Relaxed structures: Mg2NF

In Mg2NF, every Mg atom was replaced by Cu, Zn or Cd. Each began in the structure of Mg2NF, and the atoms and the lattice relaxed within its symmetry.

Mg2NF (I41/amd), relaxed in r2SCAN (VASP):
{"group": "I4_1/amd", "origin": 2, "cell": {"a": 4.161, "c": 10.043}, "sites": [["F", "4a", 0, 0.25, 0.875], ["Mg", "8e", 0, 0.25, 0.1626], ["N", "4b", 0, 0.25, 0.375]]}

Mg2NF (I41/amd), relaxed in r2SCAN+D3(BJ) (VASP):
{"group": "I4_1/amd", "origin": 2, "cell": {"a": 4.147, "c": 9.943}, "sites": [["F", "4b", 0, 0.25, 0.375], ["Mg", "8e", 0, 0.25, 0.0883], ["N", "4a", 0, 0.25, 0.875]]}

Cu2NF (I41/amd), unstable to distortion according to a learned potential, relaxed in PBEsol (VASP):
{"group": "I4_1/amd", "origin": 2, "cell": {"a": 3.994, "c": 10.277}, "sites": [["Cu", "8e", 0, 0.25, 0.0672], ["F", "4b", 0, 0.25, 0.375], ["N", "4a", 0, 0.25, 0.875]]}

Zn2NF (I41/amd), relaxed in r2SCAN (VASP) (doubtful):
{"group": "I4_1/amd", "origin": 2, "cell": {"a": 4.139, "c": 10.334}, "sites": [["F", "4a", 0, 0.25, 0.875], ["N", "4b", 0, 0.25, 0.375], ["Zn", "8e", 0, 0.25, 0.1711]]}

Zn2NF (I41/amd), relaxed in PBEsol (VASP):
{"group": "I4_1/amd", "origin": 2, "cell": {"a": 4.123, "c": 10.406}, "sites": [["F", "4b", 0, 0.25, 0.375], ["N", "4a", 0, 0.25, 0.875], ["Zn", "8e", 0, 0.25, 0.0772]]}

Cd2NF (I41/amd), relaxed in r2SCAN (VASP) (doubtful):
{"group": "I4_1/amd", "origin": 2, "cell": {"a": 4.636, "c": 10.961}, "sites": [["Cd", "8e", 0, 0.25, 0.0911], ["F", "4b", 0, 0.25, 0.375], ["N", "4a", 0, 0.25, 0.875]]}

Cd2NF (I41/amd), relaxed in PBEsol (VASP):
{"group": "I4_1/amd", "origin": 2, "cell": {"a": 4.597, "c": 11.089}, "sites": [["Cd", "8e", 0, 0.25, 0.0881], ["F", "4b", 0, 0.25, 0.375], ["N", "4a", 0, 0.25, 0.875]]}

Cd2NF (I41/amd), relaxed in r2SCAN+D3(BJ) (VASP):
{"group": "I4_1/amd", "origin": 2, "cell": {"a": 4.637, "c": 10.74}, "sites": [["Cd", "8e", 0, 0.25, 0.0939], ["F", "4b", 0, 0.25, 0.375], ["N", "4a", 0, 0.25, 0.875]]}
